Crystal record: SbTaS4 (Cm)

The starting structure is that of NbSe2 (R3m), with Nb replaced by equal parts of Sb and Ta and Se replaced by S in one ordered arrangement.

VASP relaxed the cell in PBE+D3(BJ), with PBE PAW potentials (S, Sb, Ta_pv), a 450 eV cutoff, Gaussian smearing of 0.1 eV.

Computing times, on virtual CPUs of a shared server
Method | k-points | One run
PBE+D3(BJ) (VASP) | 12×6×12 | 3.7 min on 2 CPUs
r2SCAN+rVV10 (VASP) | 12×6×12 | 4.7 min on 8 CPUs
One run is the wall time to compute the 6-atom cell from scratch, at fixed geometry with those k-points, plus any analysis of its bands, orbitals and charges, which differs between methods.

A machine-learned potential finds that this structure, once disturbed, distorts and gains at least 26 meV per atom. The density of states is a broadened average over interpolated bands, and can be 20% or more from the value at the Fermi level itself. The formation energy's elemental references include the S8 molecule.

The crystal is monoclinic (Cm). Its primitive cell in extended XYZ format, in Å:
6
Lattice="0 3.4308 0 -0.9518 0 6.2576 6.01 -1.7154 -0.1842" pbc="T T T"
S 1.446 1.715 1.083
S 4.322 0 0.366
S 0.903 0 4.569
S 3.838 1.715 3.98
Sb 5.619 1.715 1.923
Ta -0.713 1.715 5.269

Property | PBE+D3(BJ)
Formation energy (eV/atom) | −0.593
Volume per atom (Å³) | 21.40
Density of states at E_F (states/eV per atom) | 0.22

It has no band gap in PBE+D3(BJ), and the states at the Fermi level are mainly S p and Ta d.

At 0 K, local-orbital LDA in the program SIESTA finds no imaginary vibration at the zone centre.